Pt3Cu5 (R-3m)

This crystal was modelled from Pt3Ag5 (R-3m) by replacing Ag by Cu.

How was it computed?
We optimised the atoms and lattice with plane-wave r2SCAN in our DFT code, keeping the symmetry. For comparison we relaxed it with the hybrid HSE06 (our DFT code) and PBEsol (our DFT code).

Computing times, on virtual CPUs of a shared AMD EPYC server
Method | k-points | One run
r2SCAN (our DFT code) | 8×8×8 | 64 s on 1 CPU
PBEsol (our DFT code) | 8×8×8 | 36 s on 1 CPU
LAK (VASP) | 8×8×8 | not given
HSE06 (our DFT code) | 7×7×7 | 46 s on 8 CPUs
HISS (our DFT code) | 7×7×7 | 40 s on 8 CPUs
One run is the wall time to compute the 8-atom cell from scratch, at fixed geometry with those k-points, plus any analysis of its bands, orbitals and charges, which differs between methods.

The resistivity is only the part that phonons cause in a perfect, ordered crystal, by the Boltzmann equation with harmonic phonons and no thermal expansion. In tests, half of 74 compounds measured 1.1 to 2 times r2SCAN's value, or 1.2 to 2.1 times PBEsol's, in part from their defects. A quarter measured more, carbides often several times as much, and a few about a third less than was computed. Spin-orbit coupling is left out, and can matter with Pt: in tests with Ta, W, Re, Ir and Pt, leaving it out put the resistivity 4 to 36% low. The mean over directions is the inverse of the mean conductivity, and is near a polycrystal's value. HSE06 tends to make a metal's bands too wide and its moments too large, so a GGA is often nearer to measurement.

What does the calculation predict?
Property | r2SCAN | HSE06 | PBEsol
Formation energy (eV/atom) | −0.147 | −0.188 | −0.117
Volume per atom (Å³) | 13.17 | 13.38 | 12.97
Resistivity from phonons at 300 K (mean over directions), in μΩ cm | 8.03 | n/a | 8.16
Bulk modulus (GPa) | n/a | n/a | 213

It has no band gap in r2SCAN, and the states at the Fermi level are mainly Pt d and Cu d. It has none in HSE06 or HISS either.

What is known of its stability?
At 0 K, r2SCAN finds no imaginary vibration in a supercell of 64 atoms.

Where are the atoms?
The crystal is trigonal (R-3m). Its primitive cell in POSCAR format:
Pt3Cu5
1.0
2.6809 1.5478 4.2316
-2.6809 1.5478 4.2316
0 -3.0957 4.2316
Cu Pt
5 3
Direct
0 0 0
0.5 0.5 0.5
0.5 0.5 0
0 0.5 0.5
0.5 0 0.5
0 0 0.5
0.5 0 0
0 0.5 0